Computed properties of Fe2Co3Pt2Ni (Pmm2)

The starting structure is that of CoFe (Pm-3m), with 1/2 of the Fe replaced by Pt and 1/4 of the Co replaced by Ni in one ordered arrangement.

Method
r2SCAN: meta-GGA DFT (VASP), gave the structure
PBEsol: plane-wave DFT (VASP), relaxed for itself
MACE-MPA-0: machine-learned potential, relaxed for itself

Computing times, on virtual CPUs of a shared Intel Xeon server
Method | k-points | One run
r2SCAN (VASP) | 12×6×6 | not given
r2SCAN (GPAW) | 12×6×6 | 18 min on 8 CPUs
PBEsol (VASP) | 12×6×6 | not given
r2SCAN-L (VASP) | 12×6×6 | not given
MACE-MPA-0 | n/a | under 1 s on 1 CPU
PBEsol+DMFT (w2dynamics) | 12×6×6 | not given
One run is the wall time to compute the 8-atom cell from scratch, at fixed geometry with those k-points, plus any analysis of its bands, orbitals and charges, which differs between methods. DMFT's k-points and times are for primitive cells, which can have fewer atoms, and one run covers its bands and all the iterations of its loop.

A machine-learned potential finds that this structure, once disturbed, distorts and gains at least 20 meV per atom. The density of states is a broadened average over interpolated bands, and can be 20% or more from the value at the Fermi level itself. The spins were started parallel, and another order may lie lower.

Structure
data_Fe2Co3Pt2Ni
_symmetry_space_group_name_H-M 'Pmm2'
_symmetry_Int_Tables_number 25
_cell_length_a 2.847
_cell_length_b 5.654
_cell_length_c 6.129
_cell_angle_alpha 90
_cell_angle_beta 90
_cell_angle_gamma 90
loop_
_atom_site_label
_atom_site_fract_x
_atom_site_fract_y
_atom_site_fract_z
Fe1 0 0.2536 0.5005
Co1 0.5 0.5 0.2701
Co2 0.5 0.5 0.7258
Co3 0.5 0 0.7208
Ni1 0.5 0 0.2834
Pt1 0 0.2464 0.9994

Properties
Property | r2SCAN | PBEsol | MACE-MPA-0
Formation energy (eV/atom) | −0.153 | −0.019 | −0.040
Spin moment per atom (μB) | 1.63 | 1.52 | n/a
Volume per atom (Å³) | 12.33 | 11.94 | 12.54
Density of states at E_F (states/eV per atom) | 0.65 | 0.94 | n/a

It has no band gap in r2SCAN, and the states at the Fermi level are mainly Co d, Ni d and Pt d. Dynamical mean-field theory (PBEsol+DMFT in w2dynamics; U = 7.3 eV and J = 0.88 eV on Co d; U = 6.6 eV and J = 0.82 eV on Fe d; U = 8.5 eV and J = 0.93 eV on Ni d) describes the paramagnet at 600 K. Such results depend on U and J. The paramagnet is a bad metal, in which d electrons of Fe scatter too strongly to form quasiparticles, so it has no mass enhancement. It has unscreened d moments of up to 2.5 μB.

Stability
At 0 K, MACE-MPA-0 finds it unstable, with imaginary vibration at the zone centre (down to 70i cm⁻¹).